RuCoPdNiSi8 (Cm)

This crystal was modelled from RuCo2NiSi8 (Cm; itself made from CoSi2 by substitution) by replacing 50% of the Co by Pd in an ordered pattern.

VASP relaxed the cell in PBEsol, with PBE PAW potentials (Si, Co, Ni, Ru_pv, Pd), a 450 eV cutoff, Gaussian smearing of 0.1 eV. A copy was also relaxed with the machine-learned potential MACE-MPA-0.

Computing times, on virtual CPUs of a shared server
Method | k-points | One run
PBEsol (VASP) | 9×9×5 | not given
r2SCAN (GPAW) | 9×9×5 | 24 min on 8 CPUs
MACE-MPA-0 | n/a | under 1 s on 1 CPU
One run is the wall time to compute the 12-atom cell from scratch, at fixed geometry with those k-points, plus any analysis of its bands, orbitals and charges, which differs between methods.

The density of states is a broadened average over interpolated bands, and can be 20% or more from the value at the Fermi level itself. The properties listed below are for a state with no moment on Co or Ni.

The crystal is monoclinic (Cm). Its primitive cell in POSCAR format:
RuCoPdNiSi8
1.0
1.0843 -1.9346 6.4725
1.0843 1.9346 6.4725
-6.6964 0 -0.0282
Si Pd Co Ni Ru
8 1 1 1 1
Direct
0.4277 0.4277 0.8061
0.807 0.807 0.9373
0.6914 0.6914 0.5572
0.0727 0.0727 0.6866
0.9261 0.9261 0.3181
0.309 0.309 0.4307
0.1925 0.1925 0.0666
0.5735 0.5735 0.1969
0.9993 0.9993 0.002
0.7498 0.7498 0.2451
0.2503 0.2503 0.7505
0.5006 0.5006 0.5029

At 0 K, MACE-MPA-0 finds no imaginary vibration at the zone centre.

Property | Method and value
Formation energy (eV/atom) | PBEsol gives −0.436, MACE-MPA-0 gives −0.345
Volume per atom (Å³) | PBEsol gives 13.97, MACE-MPA-0 gives 14.40
Bulk modulus (GPa) | MACE-MPA-0 gives 160
Density of states within 0.4 eV of E_F (states/eV per atom) | PBEsol gives 0.28

It has no band gap in PBEsol.